PtRhTe4 (C2/m)

This crystal was derived from RhTe2 (P-3m1) by replacing 50% of the Rh by Pt in an ordered pattern.

Method
PBE+D3(BJ): plane-wave DFT (VASP), gave the structure

Computing times, on virtual CPUs of a shared server
Method | k-points | One run
PBE+D3(BJ) (VASP) | 11×11×11 | 4.9 min on 4 CPUs
r2SCAN+rVV10 (VASP) | 11×11×11 | 8.8 min on 8 CPUs
One run is the wall time to compute the 6-atom cell from scratch, at fixed geometry with those k-points, plus any analysis of its bands, orbitals and charges, which differs between methods.

The plasma energy is the unscreened one, from the bands' slopes on the Fermi surface, which was sampled on a fine grid of its own, and not on the k-mesh. It is not the plasmon's energy, which is shifted by transitions between bands. Among metals that have been measured, Drude fits to optical data mostly come within 10% of such values for simple and noble metals. They are up to about 40% lower for transition metals and their compounds, and lower still for strongly correlated ones. The mean over directions is a root mean square. Spin-orbit coupling can matter with Pt: in tests on metals with 5d elements, it lowered the plasma energy by 5% typically and 17% at most. The product ρλ of resistivity and mean free path follows from the Fermi surface alone, which was sampled on a fine grid of its own, and not on the k-mesh. It assumes one mean free path λ for all electrons, and gives neither ρ nor λ by itself. The smaller it is, the less resistivity a thin film's or wire's surfaces add. As a guide to real films it is rough: among metals that have been measured, fits to resistivity against thickness match it for some, and are larger for most, at times tenfold. The mean over directions is a harmonic one. Spin-orbit coupling can matter with Pt: in tests on W and Pt, it raised ρλ by 10 to 25%.

Structure
data_PtRhTe4
_symmetry_space_group_name_H-M 'C2/m'
_symmetry_Int_Tables_number 12
_cell_length_a 12.392
_cell_length_b 3.995
_cell_length_c 6.933
_cell_angle_alpha 90
_cell_angle_beta 123.97
_cell_angle_gamma 90
loop_
_atom_site_label
_atom_site_fract_x
_atom_site_fract_y
_atom_site_fract_z
Pt1 0 0 0
Rh1 0 0.5 0.5
Te1 0.131 0 0.792
Te2 0.6306 0 0.3031

Properties
Method | Formation energy (eV/atom) | Volume per atom (Å³) | Drude plasma energy (mean over directions), in eV | Resistivity times mean free path, ρλ (mean over directions), in 10⁻¹⁶ Ω m²
PBE+D3(BJ) | −0.422 | 23.72 | 4.59 | 20.5

It has no band gap in PBE+D3(BJ).

Stability
Its PBE+D3(BJ) energy of mixing from RhTe2 and PtTe2 in the P-3m1 structure is −21 meV/atom.